Relaxed structures: Ba3ZrRu2O9

One point defect at a time was put into Ba3ZrRu2O9: O vacancy (next to 2 Ru); Ru vacancy. The perfect cell has 30 atoms. Its lattice was held, and the atoms relaxed.

A neutral O vacancy (next to 2 Ru) in Ba3ZrRu2O9 (P63/mmc), 30-atom cell, relaxed in PBEsol (Quantum ESPRESSO):
{"group": "Amm2", "cell": {"a": 14.244, "b": 5.759, "c": 9.975}, "sites": [["Ba", "2a", 0, 0, 0.0017], ["Ba", "2b", 0.5, 0, 0.0011], ["Ba", "4c", 0.1566, 0, 0.6689], ["Ba", "4c", 0.3403, 0, 0.3294], ["O", "2a", 0, 0, 0.491], ["O", "4c", 0.1722, 0, 0.1754], ["O", "4c", 0.3261, 0, 0.8234], ["O", "4d", 0, 0.2342, 0.2547], ["O", "4e", 0.5, 0.2341, 0.7591], ["O", "8f", 0.1663, 0.2438, 0.4198], ["O", "8f", 0.3428, 0.2427, 0.5754], ["Ru", "4c", 0.0871, 0, 0.3351], ["Ru", "4c", 0.4192, 0, 0.6632], ["Zr", "4c", 0.2516, 0, 0.9983]]}

A neutral Ru vacancy in Ba3ZrRu2O9 (P63/mmc), 30-atom cell, relaxed in PBEsol (Quantum ESPRESSO):
29
Lattice="2.8796 -4.9876 0 2.8796 4.9876 0 0 0 14.2438" pbc="T T T"
Ba 2.88 -1.663 0.788
O 1.503 0.868 1.319
O 4.257 0.868 1.319
O 2.88 3.253 1.319
Ru 2.88 1.663 2.361
Ba 0 0 3.509
O 2.88 0.137 3.649
O 1.558 2.425 3.649
O 4.201 2.425 3.649
Ru 2.88 1.663 4.866
Ba 2.88 -1.663 5.867
O 1.477 0.853 5.988
O 4.282 0.853 5.988
O 2.88 3.282 5.988
Zr 0 0 7.188
O 2.88 -3.26 8.326
O 1.496 -0.864 8.326
O 4.263 -0.864 8.326
Ba 2.88 1.663 8.413
Ru 2.88 -1.663 9.562
O 1.527 -2.443 10.494
O 4.232 -2.443 10.494
O 2.88 -0.101 10.494
Ba 0 0 10.86
Ba 2.88 1.663 12.736
O 2.88 -3.366 13.076
O 1.404 -0.811 13.076
O 4.355 -0.811 13.076
Zr 0 0 14.153
